HfZrIrW3 (R3m)

HfZrIrW3 was modelled from HfZrCo4 (F-43m) by replacing Co by W, then replacing 25% of the W by Ir in an ordered pattern.

How was it computed?
Structure relaxed by r2SCAN in our DFT code. Relaxed separately: the machine-learned potential MACE-MPA-0 and optB88-vdW (VASP).

Computing times, on virtual CPUs of a shared AMD EPYC server
Method | k-points | One run
r2SCAN (our DFT code) | 9×9×9 | 1.9 min on 1 CPU
optB88-vdW (VASP) | 9×9×9 | not given
r2SCAN+D3(BJ) (our DFT code) | 9×9×9 | 65 s on 1 CPU
MACE-MPA-0 | n/a | under 1 s on 1 CPU
One run is the wall time to compute the 6-atom cell from scratch, at fixed geometry with those k-points, plus any analysis of its bands, orbitals and charges, which differs between methods.

The density of states is a broadened average over interpolated bands, and can be 20% or more from the value at the Fermi level itself.

Where are the atoms?
data_HfZrIrW3
_symmetry_space_group_name_H-M 'R3m'
_symmetry_Int_Tables_number 160
_cell_length_a 5.257
_cell_length_b 5.257
_cell_length_c 13.422
_cell_angle_alpha 90
_cell_angle_beta 90
_cell_angle_gamma 120
loop_
_atom_site_label
_atom_site_fract_x
_atom_site_fract_y
_atom_site_fract_z
Ir1 0 0 0.6251
W1 0.5 0 0.1249
Zr1 0 0 0.2518
Hf1 0 0 0.9984

What is known of its stability?
At 0 K, PBEsol in our DFT code finds no imaginary vibration at the zone centre.

What does the calculation predict?
Property | Method and value
Formation energy (eV/atom) | r2SCAN gives −0.308, MACE-MPA-0 gives −0.332, optB88-vdW gives −0.316
Volume per atom (Å³) | r2SCAN gives 17.84, MACE-MPA-0 gives 17.98, optB88-vdW gives 17.97
Bulk modulus (GPa) | r2SCAN gives 238, MACE-MPA-0 gives 244
Density of states within 0.4 eV of E_F (states/eV per atom) | r2SCAN gives 0.73, optB88-vdW gives 0.81
Shear modulus (GPa) | r2SCAN gives 86, MACE-MPA-0 gives 89
Debye temperature from elasticity (K) | r2SCAN gives 299, MACE-MPA-0 gives 305

It has no band gap in r2SCAN.